Relaxed structures: Li2TiWO6

In Li2TiWO6, every Ti atom was replaced by Zr, Sn or Hf. Each began in the structure of Li2TiWO6, and the atoms and the lattice relaxed within its symmetry.

Li2TiWO6 (R3), relaxed in PBE (Quantum ESPRESSO):
{"group": "R3", "cell": {"a": 5.1, "c": 13.688}, "sites": [["Li", "3a", 0, 0, 0.216], ["Li", "3a", 0, 0, 0.7225], ["O", "9b", 0.0011, 0.3814, 0.2707], ["O", "9b", 0.011, 0.6232, 0.7685], ["Ti", "3a", 0, 0, 0.4973], ["W", "3a", 0, 0, 0.0028]]}

Li2HfWO6 (R3), held on the lattice of Li2TiWO6, relaxed in PBE (Quantum ESPRESSO):
{"group": "R3", "cell": {"a": 5.1, "c": 13.687}, "sites": [["Hf", "3a", 0, 0, 0.4975], ["Li", "3a", 0, 0, 0.2776], ["Li", "3a", 0, 0, 0.7829], ["O", "9b", 0.0037, 0.3695, 0.7296], ["O", "9b", 0.0425, 0.6806, 0.5678], ["W", "3a", 0, 0, 0.9935]]}
